Relaxed structures: InGa3N4

In InGa3N4, every N atom was replaced by P or As. Each began in the structure of InGa3N4, and the atoms and the lattice relaxed within its symmetry.

InGa3N4 (P3m1), relaxed in TPSS (VASP):
{"group": "P3m1", "cell": {"a": 3.289, "c": 10.799}, "sites": [["Ga", "1a", 0, 0, 0.7497], ["Ga", "1c", "2/3", "1/3", 0.5108], ["Ga", "1c", "2/3", "1/3", 0.9885], ["In", "1a", 0, 0, 0.2487], ["N", "1a", 0, 0, 0.0455], ["N", "1a", 0, 0, 0.5681], ["N", "1c", "2/3", "1/3", 0.3317], ["N", "1c", "2/3", "1/3", 0.807]]}

InGa3P4 (P3m1), relaxed in TPSS (VASP):
{"group": "P3m1", "cell": {"a": 3.943, "c": 13.04}, "sites": [["Ga", "1a", 0, 0, 0.7496], ["Ga", "1c", "2/3", "1/3", 0.5075], ["Ga", "1c", "2/3", "1/3", 0.992], ["In", "1a", 0, 0, 0.248], ["P", "1a", 0, 0, 0.0512], ["P", "1a", 0, 0, 0.5666], ["P", "1c", "2/3", "1/3", 0.326], ["P", "1c", "2/3", "1/3", 0.8091]]}

InGa3As4 (P3m1), relaxed in TPSS (VASP):
{"group": "P3m1", "cell": {"a": 4.104, "c": 13.572}, "sites": [["As", "1a", 0, 0, 0.0519], ["As", "1a", 0, 0, 0.5664], ["As", "1c", "2/3", "1/3", 0.3254], ["As", "1c", "2/3", "1/3", 0.8091], ["Ga", "1a", 0, 0, 0.7495], ["Ga", "1c", "2/3", "1/3", 0.5075], ["Ga", "1c", "2/3", "1/3", 0.9923], ["In", "1a", 0, 0, 0.2481]]}
